Relaxed structures: Rh7Co

One point defect at a time was put into Rh7Co: Co vacancy; Co-on-Rh antisite (next to 2 Co and 10 Rh). The perfect cell has 32 atoms. Its lattice was held, and the atoms relaxed.

Rh7Co (Fm-3m), spin-polarized, not the ground state, relaxed in r2SCAN:
{"group": "Fm-3m", "cell": {"a": 7.561}, "sites": [["Co", "4a", 0, 0, 0], ["Rh", "4b", 0, 0, 0.5], ["Rh", "24d", 0, 0.25, 0.25]]}

A neutral Co vacancy in Rh7Co (Fm-3m), 32-atom cell, spin-polarized, not the ground state, relaxed in r2SCAN:
{"group": "Pm-3m", "cell": {"a": 7.561}, "sites": [["Co", "3c", 0, 0.5, 0.5], ["Rh", "1b", 0.5, 0.5, 0.5], ["Rh", "3d", 0, 0, 0.5], ["Rh", "12i", 0, 0.249, 0.249], ["Rh", "12j", 0.2501, 0.2501, 0.5]]}

A neutral Co vacancy in Rh7Co (Fm-3m), 32-atom cell, spin-polarized, not the ground state, relaxed in PBEsol:
{"group": "Pm-3m", "cell": {"a": 7.509}, "sites": [["Co", "3c", 0, 0.5, 0.5], ["Rh", "1b", 0.5, 0.5, 0.5], ["Rh", "3d", 0, 0, 0.5], ["Rh", "12i", 0, 0.2493, 0.2493], ["Rh", "12j", 0.25, 0.25, 0.5]]}

A neutral Co-on-Rh antisite (next to 2 Co and 10 Rh) in Rh7Co (Fm-3m), 32-atom cell, spin-polarized, not the ground state, relaxed in r2SCAN:
{"group": "Cmmm", "cell": {"a": 10.692, "b": 10.692, "c": 7.561}, "sites": [["Co", "2b", 0, 0.5, 0], ["Co", "4h", 0.2497, 0, 0.5], ["Co", "4i", 0, 0.2539, 0], ["Rh", "2a", 0, 0, 0], ["Rh", "2c", 0, 0.5, 0.5], ["Rh", "2d", 0, 0, 0.5], ["Rh", "4e", 0.25, 0.25, 0], ["Rh", "4f", 0.25, 0.25, 0.5], ["Rh", "4g", 0.2489, 0.5, 0], ["Rh", "4j", 0, 0.2502, 0.5], ["Rh", "16r", 0.1242, 0.3755, 0.2488], ["Rh", "16r", 0.125, 0.1248, 0.2502]]}

A neutral Co-on-Rh antisite (next to 2 Co and 10 Rh) in Rh7Co (Fm-3m), 32-atom cell, spin-polarized, not the ground state, relaxed in PBEsol:
{"group": "Cmmm", "cell": {"a": 10.619, "b": 10.619, "c": 7.509}, "sites": [["Co", "2b", 0, 0.5, 0], ["Co", "4h", 0.2499, 0, 0.5], ["Co", "4i", 0, 0.2532, 0], ["Rh", "2a", 0, 0, 0], ["Rh", "2c", 0, 0.5, 0.5], ["Rh", "2d", 0, 0, 0.5], ["Rh", "4e", 0.25, 0.25, 0], ["Rh", "4f", 0.25, 0.25, 0.5], ["Rh", "4g", 0.2486, 0.5, 0], ["Rh", "4j", 0, 0.2503, 0.5], ["Rh", "16r", 0.1241, 0.3757, 0.2481], ["Rh", "16r", 0.1251, 0.1249, 0.2499]]}
